Computed properties of HgSnS (Pmn21)

This crystal was built from HgGeSe (Pmn21) by replacing Ge by Si, then replacing Se by S, then replacing Si by Sn.

How was it computed?
PBEsol: plane-wave DFT (our DFT code), gave the structure
HSE06: hybrid DFT (PySCF), at the PBEsol geometry
PET-OMAD-S: machine-learned potential, relaxed for itself

Computing times, on virtual CPUs of a shared AMD EPYC server
Method | k-points | One run
PBEsol (our DFT code) | 8×4×6 | 68 s on 1 CPU
r2SCAN (our DFT code) | 8×4×6 | 74 s on 1 CPU
HSE06 (PySCF) | 5×2×3 | not given
sX-LDA (VASP) | 5×2×3 | not given
PET-OMAD-S | n/a | under 1 s on 1 CPU
One run is the wall time to compute the 6-atom cell from scratch, at fixed geometry with those k-points, plus any analysis of its bands, orbitals and charges, which differs between methods. Semilocal runs correct the energies, forces and stresses of sX-LDA (VASP) for a coarse k-mesh, and a single run's time leaves them out.

The HSE06 k-mesh misses a band edge, which was reached by a step of 0.17 eV along the PBEsol bands. Spin-orbit coupling is left out of the properties listed below, though the crystal holds Hg. The formation energy's elemental references include the S8 molecule.

Where are the atoms?
data_HgSnS
_symmetry_space_group_name_H-M 'Pmn21'
_symmetry_Int_Tables_number 31
_cell_length_a 3.757
_cell_length_b 7.469
_cell_length_c 5.678
_cell_angle_alpha 90
_cell_angle_beta 90
_cell_angle_gamma 90
loop_
_atom_site_label
_atom_site_fract_x
_atom_site_fract_y
_atom_site_fract_z
Sn1 0 0.6466 0.4369
S1 0 0.5948 0.9073
Hg1 0 0.019 0.1075

What does the calculation predict?
Method | Band gap (eV) | Formation energy (eV/atom) | Volume per atom (Å³)
PBEsol | 0.24 | −0.260 | 26.56
HSE06 | 0.46 | n/a | n/a
PET-OMAD-S | n/a | −0.265 | 26.43

r2SCAN in our DFT code disagrees on the band gap, giving 1.16 eV. sX-LDA typically makes a semiconductor's gap 0.5 eV too narrow. The hybrid sX-LDA in the program VASP disagrees on the band gap, giving 0.74 eV.

What is known of its stability?
At 0 K, PBEsol finds almost no stiffness against one strain.